Relaxed structures: Sr4MgS5

In Sr4MgS5, every S atom was replaced by O, Se or Te. Each began in the structure of Sr4MgS5, and the atoms and the lattice relaxed within its symmetry.

Sr4MgS5 (I4/mmm), unstable to distortion according to a learned potential, relaxed in HSE06 (VASP):
{"group": "I4/mmm", "cell": {"a": 4.202, "c": 29.233}, "sites": [["Mg", "2a", 0, 0, 0], ["S", "2b", 0, 0, 0.5], ["S", "4e", 0, 0, 0.0912], ["S", "4e", 0, 0, 0.301], ["Sr", "4e", 0, 0, 0.1974], ["Sr", "4e", 0, 0, 0.4046]]}

Sr4MgO5 (I4/mmm), unstable to distortion according to a learned potential, relaxed in PBEsol (VASP):
{"group": "I4/mmm", "cell": {"a": 3.566, "c": 24.741}, "sites": [["Mg", "2a", 0, 0, 0], ["O", "2b", 0, 0, 0.5], ["O", "4e", 0, 0, 0.0869], ["O", "4e", 0, 0, 0.3003], ["Sr", "4e", 0, 0, 0.1975], ["Sr", "4e", 0, 0, 0.4072]]}

Sr4MgO5 (I4/mmm), unstable to distortion according to a learned potential, relaxed in r2SCAN (VASP):
{"group": "I4/mmm", "cell": {"a": 3.588, "c": 24.856}, "sites": [["Mg", "2a", 0, 0, 0], ["O", "2b", 0, 0, 0.5], ["O", "4e", 0, 0, 0.0861], ["O", "4e", 0, 0, 0.3005], ["Sr", "4e", 0, 0, 0.1973], ["Sr", "4e", 0, 0, 0.4074]]}

Sr4MgSe5 (I4/mmm), unstable to distortion according to a learned potential, relaxed in PBEsol (VASP):
{"group": "I4/mmm", "cell": {"a": 4.325, "c": 30.181}, "sites": [["Mg", "2a", 0, 0, 0], ["Se", "2b", 0, 0, 0.5], ["Se", "4e", 0, 0, 0.0926], ["Se", "4e", 0, 0, 0.3006], ["Sr", "4e", 0, 0, 0.1976], ["Sr", "4e", 0, 0, 0.4035]]}

Sr4MgSe5 (I4/mmm), unstable to distortion according to a learned potential, relaxed in r2SCAN (VASP):
{"group": "I4/mmm", "cell": {"a": 4.374, "c": 30.46}, "sites": [["Mg", "2a", 0, 0, 0], ["Se", "2b", 0, 0, 0.5], ["Se", "4e", 0, 0, 0.092], ["Se", "4e", 0, 0, 0.3008], ["Sr", "4e", 0, 0, 0.1974], ["Sr", "4e", 0, 0, 0.4038]]}

Sr4MgTe5 (I4/mmm), unstable to distortion according to a learned potential, relaxed in HSE06 (VASP):
{"group": "I4/mmm", "cell": {"a": 4.67, "c": 32.572}, "sites": [["Mg", "2a", 0, 0, 0], ["Sr", "4e", 0, 0, 0.1972], ["Sr", "4e", 0, 0, 0.403], ["Te", "2b", 0, 0, 0.5], ["Te", "4e", 0, 0, 0.0924], ["Te", "4e", 0, 0, 0.3005]]}

Sr4MgTe5 (I4/mmm), unstable to distortion according to a learned potential, relaxed in PBEsol (VASP):
{"group": "I4/mmm", "cell": {"a": 4.616, "c": 32.257}, "sites": [["Mg", "2a", 0, 0, 0], ["Sr", "4e", 0, 0, 0.1973], ["Sr", "4e", 0, 0, 0.4024], ["Te", "2b", 0, 0, 0.5], ["Te", "4e", 0, 0, 0.0931], ["Te", "4e", 0, 0, 0.3002]]}

Sr4MgSe5 (I4/mmm), held on the lattice of Sr4MgS5, relaxed in HSE06 (VASP):
{"group": "I4/mmm", "cell": {"a": 4.202, "c": 29.233}, "sites": [["Mg", "2a", 0, 0, 0], ["Se", "2b", 0, 0, 0.5], ["Se", "4e", 0, 0, 0.0923], ["Se", "4e", 0, 0, 0.3001], ["Sr", "4e", 0, 0, 0.1971], ["Sr", "4e", 0, 0, 0.4028]]}

Sr4MgSe5 (I4/mmm), held on the lattice of Sr4MgS5, relaxed in PBEsol (VASP):
{"group": "I4/mmm", "cell": {"a": 4.162, "c": 29.001}, "sites": [["Mg", "2a", 0, 0, 0], ["Se", "2b", 0, 0, 0.5], ["Se", "4e", 0, 0, 0.0928], ["Se", "4e", 0, 0, 0.2999], ["Sr", "4e", 0, 0, 0.1972], ["Sr", "4e", 0, 0, 0.4024]]}

Sr4MgSe5 (I4/mmm), held on the lattice of Sr4MgS5, relaxed in r2SCAN (VASP):
{"group": "I4/mmm", "cell": {"a": 4.209, "c": 29.274}, "sites": [["Mg", "2a", 0, 0, 0], ["Se", "2b", 0, 0, 0.5], ["Se", "4e", 0, 0, 0.0923], ["Se", "4e", 0, 0, 0.3001], ["Sr", "4e", 0, 0, 0.1971], ["Sr", "4e", 0, 0, 0.4027]]}
